Relaxed structures: TaNb2Ni2Al7

Hydrostatic pressure was applied to TaNb2Ni2Al7. The atoms and the lattice relaxed at each pressure.

TaNb2Ni2Al7 (Cm), at 4 GPa, relaxed in r2SCAN (VASP):
{"group": "Cm", "cell": {"a": 13.426, "b": 5.352, "c": 4.887, "beta": 93.95}, "sites": [["Al", "2a", 0.0003, 0.5, 0.0033], ["Al", "2a", 0.1545, 0, 0.3668], ["Al", "2a", 0.3456, 0.5, 0.6331], ["Al", "4b", 0.1669, 0.2519, 0.8387], ["Al", "4b", 0.3331, 0.2479, 0.1591], ["Nb", "2a", 0.0004, 0, 0.0009], ["Nb", "2a", 0.1645, 0.5, 0.3433], ["Ni", "4b", 0.4989, 0.2477, 0.5012], ["Ta", "2a", 0.337, 0, 0.6545]]}

TaNb2Ni2Al7 (Cm), at 4 GPa, relaxed in PBEsol (VASP):
{"group": "Cm", "cell": {"a": 13.386, "b": 5.34, "c": 4.88, "beta": 94.04}, "sites": [["Al", "2a", 0.0003, 0.5, 0.0034], ["Al", "2a", 0.1541, 0, 0.3662], ["Al", "2a", 0.346, 0.5, 0.6334], ["Al", "4b", 0.1666, 0.2519, 0.8384], ["Al", "4b", 0.3333, 0.2481, 0.1594], ["Nb", "2a", 0.0003, 0, 0.0009], ["Nb", "2a", 0.1644, 0.5, 0.3435], ["Ni", "4b", 0.499, 0.247, 0.5012], ["Ta", "2a", 0.337, 0, 0.6544]]}

TaNb2Ni2Al7 (Cm), at 8 GPa, relaxed in r2SCAN (VASP):
{"group": "Cm", "cell": {"a": 13.325, "b": 5.313, "c": 4.844, "beta": 93.88}, "sites": [["Al", "2a", 0.0002, 0.5, 0.0036], ["Al", "2a", 0.1551, 0, 0.365], ["Al", "2a", 0.345, 0.5, 0.6346], ["Al", "4b", 0.167, 0.2518, 0.8387], ["Al", "4b", 0.333, 0.2481, 0.1592], ["Nb", "2a", 0.0003, 0, 0.0009], ["Nb", "2a", 0.1645, 0.5, 0.3433], ["Ni", "4b", 0.4991, 0.248, 0.5012], ["Ta", "2a", 0.3369, 0, 0.6546]]}

TaNb2Ni2Al7 (Cm), at 8 GPa, relaxed in PBEsol (VASP):
{"group": "Cm", "cell": {"a": 13.285, "b": 5.3, "c": 4.837, "beta": 93.98}, "sites": [["Al", "2a", 0.0003, 0.5, 0.0038], ["Al", "2a", 0.1547, 0, 0.3646], ["Al", "2a", 0.3454, 0.5, 0.6348], ["Al", "4b", 0.1666, 0.2518, 0.8383], ["Al", "4b", 0.3332, 0.2483, 0.1595], ["Nb", "2a", 0.0003, 0, 0.0009], ["Nb", "2a", 0.1645, 0.5, 0.3435], ["Ni", "4b", 0.4991, 0.2474, 0.5012], ["Ta", "2a", 0.3369, 0, 0.6545]]}

TaNb2Ni2Al7 (Cm), at 16 GPa, relaxed in r2SCAN (VASP):
{"group": "Cm", "cell": {"a": 13.148, "b": 5.245, "c": 4.77, "beta": 93.75}, "sites": [["Al", "2a", 0.0003, 0.5, 0.0035], ["Al", "2a", 0.156, 0, 0.3623], ["Al", "2a", 0.344, 0.5, 0.6372], ["Al", "4b", 0.167, 0.2515, 0.8387], ["Al", "4b", 0.3329, 0.2484, 0.1593], ["Nb", "2a", 0.0003, 0, 0.0006], ["Nb", "2a", 0.1646, 0.5, 0.3434], ["Ni", "4b", 0.4992, 0.2485, 0.5011], ["Ta", "2a", 0.3367, 0, 0.6548]]}

TaNb2Ni2Al7 (Cm), at 16 GPa, relaxed in PBEsol (VASP):
{"group": "Cm", "cell": {"a": 13.108, "b": 5.232, "c": 4.761, "beta": 93.84}, "sites": [["Al", "2a", 0.0003, 0.5, 0.0037], ["Al", "2a", 0.1556, 0, 0.3621], ["Al", "2a", 0.3444, 0.5, 0.6372], ["Al", "4b", 0.1667, 0.2515, 0.8384], ["Al", "4b", 0.333, 0.2485, 0.1596], ["Nb", "2a", 0.0002, 0, 0.0007], ["Nb", "2a", 0.1646, 0.5, 0.3435], ["Ni", "4b", 0.4993, 0.248, 0.5011], ["Ta", "2a", 0.3367, 0, 0.6548]]}
